Relaxed structures: AlN

One point defect at a time was put into AlN: Al interstitial; H interstitial. The perfect cell has 48 atoms. Its lattice was held, and the atoms relaxed.

AlN (P63/mmc), relaxed in PBEsol (VASP):
{"group": "P6_3/mmc", "cell": {"a": 3.302, "c": 4.14}, "sites": [["Al", "2c", "1/3", "2/3", 0.25], ["N", "2d", "1/3", "2/3", 0.75]]}

A neutral Al interstitial in AlN (P63/mmc), 48-atom cell, relaxed in PBEsol (VASP) (doubtful: the result may have an error that comes from the set-up or the analysis):
49
Lattice="-3.3016 -5.7186 -4.1396 3.3016 -5.7186 4.1396 -6.6033 0 4.1396" pbc="T T T"
N -3.196 -7.605 -1.083
Al -4.871 -6.689 -1.073
Al -1.522 -6.639 -1.063
N -4.872 -4.802 -1.006
N -1.545 -4.727 -1.035
Al -3.239 -3.808 -1.044
Al -2.739 -7.886 0.838
Al -6.7 -7.471 0.773
N -3.612 -9.6 0.976
N -4.934 -6.791 0.995
N -8.262 -6.598 0.991
N -1.533 -6.481 0.975
Al -1.59 -4.664 0.983
N -3.266 -3.776 1
N 0.077 -3.742 1.018
Al -3.277 -1.859 0.975
Al 0.016 -1.836 1.013
N -1.634 -0.871 1.021
Al -1.689 -10.272 1.106
N 0.184 -9.614 1.114
Al -0.071 -7.7 1.101
Al -4.853 -4.855 1.064
Al -8.127 -4.75 1.11
N -6.488 -3.822 1.061
Al -4.909 -8.542 1.937
Al -1.695 -6.724 2.972
N -1.671 -4.783 3.005
Al -0.016 -3.804 3.041
Al -3.264 -3.739 2.998
N -3.325 -1.816 3.002
Al -4.989 -0.828 2.995
N -4.957 -10.328 3.078
N -6.445 -7.672 3.082
N -3.416 -7.72 3.063
N 0.007 -7.608 3.101
Al 1.651 -6.632 3.122
N -4.883 -4.7 3.11
N 1.635 -4.742 3.097
Al -6.526 -3.764 3.134
N -6.587 -1.862 3.088
Al -3.162 -9.614 3.281
Al -4.923 -6.526 3.313
Al -6.694 -9.548 3.385
Al -1.82 -4.944 4.905
N -1.681 -6.75 5.097
N -3.209 -3.645 5.097
Al -3.333 -7.631 5.219
N -4.973 -6.647 5.213
Al -4.856 -4.693 5.238

A neutral H interstitial in AlN (P63/mmc), 48-atom cell, spin-polarized, relaxed in PBEsol (VASP):
49
Lattice="-3.3016 -5.7186 -4.1396 3.3016 -5.7186 4.1396 -6.6033 0 4.1396" pbc="T T T"
N -3.324 -7.59 -1.043
Al -1.669 -6.657 -1.039
Al -4.966 -6.643 -1.039
N -1.67 -4.761 -1.042
N -4.948 -4.743 -1.042
Al -3.306 -3.794 -1.04
Al -1.67 -10.455 1.021
N -3.315 -9.49 1.04
N -0.008 -9.513 1.02
Al -6.613 -7.602 1.039
Al -3.314 -7.593 1.04
Al -0.015 -7.604 1.039
N -8.27 -6.654 1.019
N -1.665 -6.65 1.039
N -4.963 -6.65 1.04
Al -1.673 -4.751 1.039
Al -8.255 -4.743 1.022
Al -4.955 -4.75 1.04
N -6.597 -3.801 1.04
N -3.314 -3.794 1.039
N -0.03 -3.802 1.039
Al -3.313 -1.888 1.038
Al -0.016 -1.896 1.022
N -1.663 -0.927 1.018
N -4.891 -10.421 3.112
Al -6.616 -9.513 3.108
Al -3.265 -9.482 3.11
N -6.616 -7.597 3.109
N -3.304 -7.59 3.121
N -0.018 -7.608 3.109
Al -4.959 -6.657 3.119
Al -1.66 -6.643 3.118
Al 1.641 -6.65 3.108
N -4.957 -4.76 3.121
N -1.68 -4.744 3.121
N 1.564 -4.701 3.109
Al -6.615 -3.848 3.11
Al -3.321 -3.794 3.118
Al -0.061 -3.764 3.109
N -6.615 -1.971 3.112
N -3.307 -1.889 3.109
Al -4.965 -0.932 3.109
Al -3.309 -7.613 5.197
N -4.962 -6.655 5.198
N -1.66 -6.647 5.198
Al -4.975 -4.744 5.197
Al -1.657 -4.737 5.197
N -3.318 -3.792 5.198
H -3.309 -5.7 7.17
